Relaxed structures: Mn2CoSn3

In Mn2CoSn3, one Sn atom in 18 (site 2 of 2) was replaced by Ge or Bi. All runs used one cell of 36 atoms, in which the atoms and the lattice relaxed.

Ge substituting for Sn (site 2 of 2) in Mn2CoSn3 (Cmmm), 1 in 18, spin-polarized, relaxed in PBEsol:
{"group": "Amm2", "cell": {"a": 8.698, "b": 15.825, "c": 9.038}, "sites": [["Co", "4c", 0.2568, 0, 0.3281], ["Co", "8f", 0.2505, 0.1664, 0.8347], ["Ge", "2b", 0.5, 0, 0.1597], ["Mn", "8f", 0.2502, 0.2497, 0.0843], ["Mn", "8f", 0.2504, 0.0833, 0.5822], ["Mn", "8f", 0.2567, 0.0809, 0.086], ["Sn", "2a", 0, 0, 0.1646], ["Sn", "2a", 0, 0, 0.4983], ["Sn", "2b", 0.5, 0, 0.4934], ["Sn", "4c", 0.2522, 0, 0.8324], ["Sn", "4d", 0, 0.165, 0.0033], ["Sn", "4d", 0, 0.1664, 0.6663], ["Sn", "4e", 0.5, 0.1657, 0.0035], ["Sn", "4e", 0.5, 0.1659, 0.6661], ["Sn", "8f", 0.2517, 0.1671, 0.334]]}

Ge substituting for Sn (site 2 of 2) in Mn2CoSn3 (Cmmm), 1 in 18, spin-polarized, relaxed in r2SCAN (doubtful):
{"group": "Amm2", "cell": {"a": 8.999, "b": 16.494, "c": 9.23}, "sites": [["Co", "4c", 0.2549, 0, 0.3296], ["Co", "8f", 0.2504, 0.1662, 0.8336], ["Ge", "2b", 0.5, 0, 0.1667], ["Mn", "8f", 0.2492, 0.2496, 0.0836], ["Mn", "8f", 0.2503, 0.0831, 0.5829], ["Mn", "8f", 0.2583, 0.0816, 0.0861], ["Sn", "2a", 0, 0, 0.1664], ["Sn", "2a", 0, 0, 0.4964], ["Sn", "2b", 0.5, 0, 0.4909], ["Sn", "4c", 0.2528, 0, 0.8335], ["Sn", "4d", 0, 0.164, 0.001], ["Sn", "4d", 0, 0.1665, 0.6689], ["Sn", "4e", 0.5, 0.1662, 0.6671], ["Sn", "4e", 0.5, 0.1669, 0.9993], ["Sn", "8f", 0.2517, 0.1671, 0.3339]]}

Bi substituting for Sn (site 2 of 2) in Mn2CoSn3 (Cmmm), 1 in 18, spin-polarized, relaxed in PBEsol:
{"group": "Amm2", "cell": {"a": 8.791, "b": 15.866, "c": 9.074}, "sites": [["Bi", "2b", 0.5, 0, 0.1664], ["Co", "4c", 0.2454, 0, 0.3365], ["Co", "8f", 0.2498, 0.1669, 0.8326], ["Mn", "8f", 0.2481, 0.0844, 0.0824], ["Mn", "8f", 0.2497, 0.0834, 0.5836], ["Mn", "8f", 0.2497, 0.2499, 0.0833], ["Sn", "2a", 0, 0, 0.1661], ["Sn", "2a", 0, 0, 0.5031], ["Sn", "2b", 0.5, 0, 0.5078], ["Sn", "4c", 0.2477, 0, 0.8331], ["Sn", "4d", 0, 0.1668, 0.6654], ["Sn", "4d", 0, 0.1672, 0.0001], ["Sn", "4e", 0.5, 0.1669, 0.665], ["Sn", "4e", 0.5, 0.1695, 0.9972], ["Sn", "8f", 0.2482, 0.1668, 0.3336]]}

Bi substituting for Sn (site 2 of 2) in Mn2CoSn3 (Cmmm), 1 in 18, spin-polarized, relaxed in r2SCAN (doubtful):
{"group": "Amm2", "cell": {"a": 9.129, "b": 16.714, "c": 9.249}, "sites": [["Bi", "2b", 0.5, 0, 0.164], ["Co", "4c", 0.2475, 0, 0.3382], ["Co", "8f", 0.2499, 0.1671, 0.8332], ["Mn", "8f", 0.2453, 0.085, 0.0808], ["Mn", "8f", 0.2496, 0.0834, 0.5839], ["Mn", "8f", 0.25, 0.2494, 0.5837], ["Sn", "2a", 0, 0, 0.1692], ["Sn", "2a", 0, 0, 0.5022], ["Sn", "2b", 0.5, 0, 0.5057], ["Sn", "4c", 0.2461, 0, 0.8326], ["Sn", "4d", 0, 0.1665, 0.667], ["Sn", "4d", 0, 0.1689, 0.9978], ["Sn", "4e", 0.5, 0.1662, 0.6671], ["Sn", "4e", 0.5, 0.1702, 0.9966], ["Sn", "8f", 0.2489, 0.1664, 0.3334]]}
